Crystal record: PtPd2NiSi4 (Pm)

The starting structure is that of PtSi (Pnma), with 1/2 of the Pt replaced by Pd and 1/4 of the Pt replaced by Ni in one ordered arrangement.

The geometry is from PBEsol (VASP, 450 eV cutoff) under symmetry constraints. Values from the machine-learned potential PET-OMat-S follow a separate relaxation.

Computing times, on virtual CPUs of a shared server
Method | k-points | One run
PBEsol (VASP) | 7×10×6 | 3.6 min on 1 CPU
r2SCAN (VASP) | 7×10×6 | 6 min on 6 CPUs
PET-OMat-S | n/a | under 1 s on 1 CPU
One run is the wall time to compute the 8-atom cell from scratch, at fixed geometry with those k-points, plus any analysis of its bands, orbitals and charges, which differs between methods.

The density of states is a broadened average over interpolated bands, and can be 20% or more from the value at the Fermi level itself. The properties listed below are for a state with no moment on Ni.

The crystal is monoclinic (Pm). Its primitive cell in POSCAR format:
PtPd2NiSi4
1.0
0 5.4434 0.0014
3.4646 0 0
0 0.0193 -5.9254
Si Ni Pd Pt
4 1 2 1
Direct
0.6657 0 0.0914
0.3295 0.5 0.9331
0.1923 0 0.4117
0.818 0.5 0.5722
0.4946 0.5 0.306
0.5055 0 0.6827
0.9926 0.5 0.194
0.0018 0 0.809

Formation energy (eV/atom): PBEsol gives −0.633, PET-OMat-S gives −0.530
Volume per atom (Å³): PBEsol gives 13.97, PET-OMat-S gives 14.42
Bulk modulus (GPa): PET-OMat-S gives 155
Density of states at E_F (states/eV per atom): PBEsol gives 0.26

It has no band gap in PBEsol.

At 0 K, PET-OMat-S finds no imaginary vibration in a supercell of 16 atoms.